Relaxed structures: InB3NP3

Hydrostatic pressure was applied to InB3NP3. The atoms and the lattice relaxed at each pressure.

InB3NP3 (Pm), unstable to distortion according to a learned potential, relaxed in r2SCAN (VASP):
{"group": "Pm", "cell": {"a": 5.698, "b": 2.672, "c": 7.449, "beta": 108.92}, "sites": [["B", "1a", 0.3449, 0, 0.3597], ["B", "1b", 0.5586, 0.5, 0.662], ["B", "1b", 0.7606, 0.5, 0.181], ["In", "1a", 0.1519, 0, 0.7795], ["N", "1a", 0.5044, 0, 0.5664], ["P", "1a", 0.985, 0, 0.3497], ["P", "1b", 0.4127, 0.5, 0.1813], ["P", "1b", 0.7821, 0.5, 0.9204]]}

InB3NP3 (Pm), unstable to distortion according to a learned potential, relaxed in PBEsol (VASP):
{"group": "Pm", "cell": {"a": 5.623, "b": 2.656, "c": 7.436, "beta": 109.14}, "sites": [["B", "1a", 0.3423, 0, 0.3595], ["B", "1b", 0.5616, 0.5, 0.6619], ["B", "1b", 0.7565, 0.5, 0.1795], ["In", "1a", 0.1588, 0, 0.7814], ["N", "1a", 0.5074, 0, 0.5656], ["P", "1a", 0.9823, 0, 0.3529], ["P", "1b", 0.4046, 0.5, 0.1768], ["P", "1b", 0.7865, 0.5, 0.9225]]}

InB3NP3 (Pm), unstable to distortion according to a learned potential, relaxed in LDA (GPAW):
{"group": "Pm", "cell": {"a": 5.575, "b": 2.639, "c": 7.364, "beta": 109.03}, "sites": [["B", "1a", 0.3419, 0, 0.3597], ["B", "1b", 0.5623, 0.5, 0.6619], ["B", "1b", 0.7563, 0.5, 0.18], ["In", "1a", 0.1588, 0, 0.7798], ["N", "1a", 0.5077, 0, 0.5657], ["P", "1a", 0.9815, 0, 0.354], ["P", "1b", 0.4033, 0.5, 0.1763], ["P", "1b", 0.7882, 0.5, 0.9227]]}

InB3NP3 (Pm), unstable to distortion according to a learned potential, relaxed in SOGGA (VASP):
{"group": "Pm", "cell": {"a": 5.571, "b": 2.646, "c": 7.413, "beta": 109.26}, "sites": [["B", "1a", 0.341, 0, 0.3596], ["B", "1b", 0.564, 0.5, 0.6631], ["B", "1b", 0.7537, 0.5, 0.1793], ["In", "1a", 0.1611, 0, 0.7782], ["N", "1a", 0.5101, 0, 0.5658], ["P", "1a", 0.9803, 0, 0.3548], ["P", "1b", 0.3992, 0.5, 0.1745], ["P", "1b", 0.7907, 0.5, 0.9247]]}

InB3NP3 (Pm), at 3 GPa, relaxed in r2SCAN (VASP):
{"group": "Pm", "cell": {"a": 5.618, "b": 2.654, "c": 7.38, "beta": 108.89}, "sites": [["B", "1a", 0.3426, 0, 0.3596], ["B", "1b", 0.5615, 0.5, 0.6635], ["B", "1b", 0.7579, 0.5, 0.1814], ["In", "1a", 0.1537, 0, 0.775], ["N", "1a", 0.5074, 0, 0.5666], ["P", "1a", 0.9824, 0, 0.3527], ["P", "1b", 0.407, 0.5, 0.1784], ["P", "1b", 0.7874, 0.5, 0.9228]]}

InB3NP3 (Pm), at 3 GPa, relaxed in PBEsol (VASP):
{"group": "Pm", "cell": {"a": 5.535, "b": 2.639, "c": 7.372, "beta": 109.31}, "sites": [["B", "1a", 0.34, 0, 0.3594], ["B", "1b", 0.5664, 0.5, 0.6638], ["B", "1b", 0.7523, 0.5, 0.1799], ["In", "1a", 0.1608, 0, 0.7754], ["N", "1a", 0.5118, 0, 0.566], ["P", "1a", 0.9789, 0, 0.356], ["P", "1b", 0.3965, 0.5, 0.1734], ["P", "1b", 0.7933, 0.5, 0.9261]]}

InB3NP3 (Pm), at 3 GPa, relaxed in SOGGA (VASP):
{"group": "Pm", "cell": {"a": 5.48, "b": 2.629, "c": 7.356, "beta": 109.54}, "sites": [["B", "1a", 0.3386, 0, 0.3594], ["B", "1b", 0.5695, 0.5, 0.6649], ["B", "1b", 0.7489, 0.5, 0.1795], ["In", "1a", 0.1635, 0, 0.7727], ["N", "1a", 0.5151, 0, 0.5661], ["P", "1a", 0.9764, 0, 0.3578], ["P", "1b", 0.39, 0.5, 0.1709], ["P", "1b", 0.7979, 0.5, 0.9287]]}

InB3NP3 (Pm), at 6 GPa, relaxed in r2SCAN (VASP):
{"group": "Pm", "cell": {"a": 5.544, "b": 2.638, "c": 7.322, "beta": 108.91}, "sites": [["B", "1a", 0.3404, 0, 0.3594], ["B", "1b", 0.5645, 0.5, 0.6645], ["B", "1b", 0.7551, 0.5, 0.1815], ["In", "1a", 0.1564, 0, 0.7724], ["N", "1a", 0.5105, 0, 0.5665], ["P", "1a", 0.9796, 0, 0.3552], ["P", "1b", 0.4014, 0.5, 0.1757], ["P", "1b", 0.7921, 0.5, 0.9249]]}

InB3NP3 (Pm), at 6 GPa, relaxed in PBEsol (VASP):
{"group": "Pm", "cell": {"a": 5.45, "b": 2.624, "c": 7.324, "beta": 109.62}, "sites": [["B", "1a", 0.3379, 0, 0.3592], ["B", "1b", 0.5718, 0.5, 0.6653], ["B", "1b", 0.7476, 0.5, 0.1799], ["In", "1a", 0.1632, 0, 0.7707], ["N", "1a", 0.5165, 0, 0.5662], ["P", "1a", 0.9752, 0, 0.3586], ["P", "1b", 0.3879, 0.5, 0.1703], ["P", "1b", 0.7998, 0.5, 0.9299]]}

InB3NP3 (Pm), at 6 GPa, relaxed in SOGGA (VASP):
{"group": "Pm", "cell": {"a": 5.385, "b": 2.615, "c": 7.326, "beta": 110.2}, "sites": [["B", "1a", 0.3363, 0, 0.359], ["B", "1b", 0.5773, 0.5, 0.6666], ["B", "1b", 0.7423, 0.5, 0.1788], ["In", "1a", 0.167, 0, 0.7677], ["N", "1a", 0.5212, 0, 0.5664], ["P", "1a", 0.9718, 0, 0.3601], ["P", "1b", 0.3788, 0.5, 0.1674], ["P", "1b", 0.8052, 0.5, 0.9339]]}

InB3NP3 (Pm), at 9 GPa, relaxed in r2SCAN (VASP):
{"group": "Pm", "cell": {"a": 5.477, "b": 2.624, "c": 7.275, "beta": 109.02}, "sites": [["B", "1a", 0.3386, 0, 0.3592], ["B", "1b", 0.5678, 0.5, 0.6654], ["B", "1b", 0.7523, 0.5, 0.1814], ["In", "1a", 0.1585, 0, 0.7702], ["N", "1a", 0.5137, 0, 0.5663], ["P", "1a", 0.9769, 0, 0.3574], ["P", "1b", 0.3957, 0.5, 0.1731], ["P", "1b", 0.7966, 0.5, 0.9271]]}

InB3NP3 (Pm), at 9 GPa, relaxed in PBEsol (VASP):
{"group": "Pm", "cell": {"a": 5.364, "b": 2.61, "c": 7.296, "beta": 110.2}, "sites": [["B", "1a", 0.3358, 0, 0.3589], ["B", "1b", 0.5785, 0.5, 0.6668], ["B", "1b", 0.742, 0.5, 0.1792], ["In", "1a", 0.1668, 0, 0.7668], ["N", "1a", 0.5221, 0, 0.5663], ["P", "1a", 0.971, 0, 0.3606], ["P", "1b", 0.378, 0.5, 0.1672], ["P", "1b", 0.8059, 0.5, 0.9343]]}

InB3NP3 (Pm), at 12 GPa, relaxed in r2SCAN (VASP):
{"group": "Pm", "cell": {"a": 4.994, "b": 2.84, "c": 6.682, "beta": 101.04}, "sites": [["B", "1a", 0.0218, 0, 0.3519], ["B", "1b", 0.0277, 0.5, 0.6751], ["B", "1b", 0.4703, 0.5, 0.1723], ["In", "1a", 0.569, 0, 0.7329], ["N", "1a", 0.0068, 0, 0.5771], ["P", "1a", 0.4076, 0, 0.3395], ["P", "1b", 0.1378, 0.5, 0.9658], ["P", "1b", 0.8591, 0.5, 0.1854]]}

InB3NP3 (Pm), at 12 GPa, relaxed in PBEsol (VASP):
{"group": "Pm", "cell": {"a": 4.997, "b": 2.786, "c": 6.668, "beta": 101.58}, "sites": [["B", "1a", 0.0241, 0, 0.3518], ["B", "1b", 0.0241, 0.5, 0.6717], ["B", "1b", 0.4718, 0.5, 0.1705], ["In", "1a", 0.5692, 0, 0.7448], ["N", "1a", 0.0038, 0, 0.574], ["P", "1a", 0.4105, 0, 0.3465], ["P", "1b", 0.1417, 0.5, 0.9635], ["P", "1b", 0.8547, 0.5, 0.1772]]}

InB3NP3 (Pm), at 12 GPa, relaxed in LDA (GPAW):
{"group": "Pm", "cell": {"a": 4.963, "b": 2.772, "c": 6.629, "beta": 101.46}, "sites": [["B", "1a", 0.0232, 0, 0.3525], ["B", "1b", 0.0247, 0.5, 0.6719], ["B", "1b", 0.4718, 0.5, 0.1709], ["In", "1a", 0.5699, 0, 0.7419], ["N", "1a", 0.0037, 0, 0.5746], ["P", "1a", 0.4098, 0, 0.3463], ["P", "1b", 0.142, 0.5, 0.9634], ["P", "1b", 0.8549, 0.5, 0.1785]]}

InB3NP3 (Pm), at 12 GPa, relaxed in SOGGA (VASP):
{"group": "Pm", "cell": {"a": 4.978, "b": 2.774, "c": 6.651, "beta": 101.64}, "sites": [["B", "1a", 0.0249, 0, 0.3516], ["B", "1b", 0.0226, 0.5, 0.6712], ["B", "1b", 0.4726, 0.5, 0.1698], ["In", "1a", 0.5682, 0, 0.7471], ["N", "1a", 0.0027, 0, 0.5734], ["P", "1a", 0.4124, 0, 0.3478], ["P", "1b", 0.1416, 0.5, 0.9633], ["P", "1b", 0.8549, 0.5, 0.1759]]}
